Relaxed structures: TaNbGe4

Films of TaNbGe4 were cut with (010), (100) or (110) faces. Each has the bulk's composition, and bare surfaces. Indices refer to the conventional cell of the ordered crystal (C2/m). On the tetragonal axes of the simpler crystal in which Nb and Ta aren't told apart, (010) is of the type {100}, (100) is of the type {001} and (110) is of the type {101}. The in-plane lattice was held at the bulk's, and all atoms relaxed.

The (010) surface of TaNbGe4 (C2/m), 10.1 Å film, relaxed in r2SCAN:
36
Lattice="9.1325 -0.0146 0 -2.5012 6.293 0 0 0 21.3917" pbc="T T F"
Ge 7.134 0.936 6.413
Ge -0.503 5.343 6.413
Ge 0.819 2.084 6.527
Ge 5.812 4.194 6.527
Nb 4.566 -0.007 6.66
Ta 3.316 3.139 6.912
Ge 2.578 0.946 8.149
Ge 5.38 2.054 8.112
Nb -1.251 3.146 8.145
Ge 1.251 4.225 8.112
Ge 4.053 5.333 8.149
Ta 0 0 8.201
Ta 3.316 3.139 9.718
Nb 4.566 -0.007 9.783
Ge 7.231 1.064 9.876
Ge 0.632 2.089 9.878
Ge 5.999 4.19 9.878
Ge -0.599 5.214 9.876
Ge 2.684 1.051 11.514
Ge 5.217 2.06 11.516
Ge 1.414 4.218 11.516
Ge 3.948 5.228 11.514
Nb -1.251 3.146 11.608
Ta 0 0 11.674
Nb 4.566 -0.007 13.247
Ge 0.737 2.193 13.242
Ta 3.316 3.139 13.19
Ge 5.894 4.085 13.242
Ge 7.068 1.071 13.279
Ge -0.437 5.208 13.279
Ta 0 0 14.48
Nb -1.251 3.146 14.732
Ge 2.497 1.055 14.865
Ge 4.134 5.223 14.865
Ge 5.314 2.189 14.978
Ge 1.317 4.09 14.978

The (010) surface of TaNbGe4 (C2/m), 10.1 Å film, relaxed in PBEsol:
36
Lattice="9.106 0.0009 0 -2.4833 6.2503 0 0 0 21.3917" pbc="T T F"
Ge 7.112 0.96 6.453
Ge 0.812 2.086 6.545
Ge 5.811 4.166 6.545
Ge -0.489 5.291 6.453
Nb 4.553 0 6.663
Ta 3.311 3.126 6.872
Ge 5.343 2.047 8.149
Ge 1.28 4.204 8.149
Ta 0 0 8.21
Ge 2.59 0.957 8.174
Nb -1.242 3.125 8.162
Ge 4.033 5.294 8.174
Ta 3.311 3.126 9.735
Nb 4.553 0 9.808
Ge 7.21 1.069 9.877
Ge 0.643 2.078 9.874
Ge 5.979 4.173 9.874
Ge -0.588 5.183 9.877
Ge 2.668 1.048 11.517
Ge 5.207 2.058 11.515
Ge 1.416 4.193 11.515
Ge 3.955 5.203 11.517
Nb -1.242 3.125 11.584
Ta 0 0 11.657
Nb 4.553 0 13.23
Ge 7.074 1.079 13.242
Ge 0.721 2.169 13.218
Ta 3.311 3.126 13.182
Ge 5.901 4.082 13.218
Ge -0.452 5.172 13.242
Ta 0 0 14.52
Nb -1.242 3.125 14.729
Ge 2.5 1.04 14.846
Ge 4.123 5.211 14.846
Ge 5.305 2.166 14.939
Ge 1.317 4.085 14.939

The (100) surface of TaNbGe4 (C2/m), 8.5 Å film, relaxed in r2SCAN:
12
Lattice="3.3791 0 0 0 6.7718 0 0 0 20.0073" pbc="T T F"
Ge 0 3.394 6.685
Ge 0 6.762 6.682
Nb 1.69 1.693 7.884
Ta 1.69 5.078 7.904
Ge 0 0.005 9.302
Ge 0 3.38 9.307
Ge 1.69 1.687 10.705
Ge 1.69 5.084 10.701
Ta 0 3.385 12.103
Nb 0 6.771 12.124
Ge 1.69 1.701 13.326
Ge 1.69 5.069 13.322

The (100) surface of TaNbGe4 (C2/m), 8.5 Å film, relaxed in PBEsol:
12
Lattice="3.3562 0 0 0 6.7256 0 0 0 20.0073" pbc="T T F"
Ge 0 3.367 6.675
Ge 0 6.721 6.675
Nb 1.678 1.681 7.89
Ta 1.678 5.043 7.906
Ge 0 0.006 9.302
Ge 0 3.355 9.305
Ge 1.678 1.674 10.706
Ge 1.678 5.05 10.702
Ta 0 3.363 12.101
Nb 0 6.724 12.117
Ge 1.678 1.685 13.333
Ge 1.678 5.039 13.332

The (110) surface of TaNbGe4 (C2/m), 9.4 Å film, relaxed in r2SCAN:
18
Lattice="6.7718 0.0006 0 -1.693 4.5647 0 0 0 21.3366" pbc="T T F"
Ge 1.556 0.689 6.595
Ge 5.188 0.681 6.608
Nb 1.683 3.304 7.592
Ta 5.086 3.275 7.599
Ge 3.369 1.398 8.477
Ge 0.007 1.429 8.564
Ge 0.017 4.002 9.633
Ge 3.372 3.999 9.62
Nb 1.693 2.082 10.668
Ta 5.079 2.082 10.668
Ge 0.014 0.165 11.716
Ge 3.368 0.162 11.703
Ge 3.378 2.735 12.773
Ge 0.016 2.766 12.86
Nb 1.702 0.86 13.745
Ta 5.071 0.889 13.738
Ge 1.829 3.476 14.742
Ge 4.97 3.484 14.729

The (110) surface of TaNbGe4 (C2/m), 9.4 Å film, relaxed in PBEsol:
18
Lattice="6.7256 -0.0002 0 -1.6819 4.552 0 0 0 21.3366" pbc="T T F"
Ge 1.561 0.684 6.616
Ge 5.141 0.674 6.629
Nb 1.672 3.286 7.601
Ta 5.05 3.258 7.61
Ge 3.346 1.386 8.513
Ge 0.01 1.415 8.587
Ge 0.016 3.992 9.631
Ge 3.348 3.988 9.621
Nb 1.681 2.076 10.668
Ta 5.044 2.076 10.668
Ge 0.014 0.164 11.715
Ge 3.346 0.16 11.705
Ge 3.352 2.737 12.749
Ge 0.016 2.766 12.824
Nb 1.69 0.866 13.736
Ta 5.037 0.893 13.726
Ge 1.8 3.468 14.72
Ge 4.946 3.477 14.707
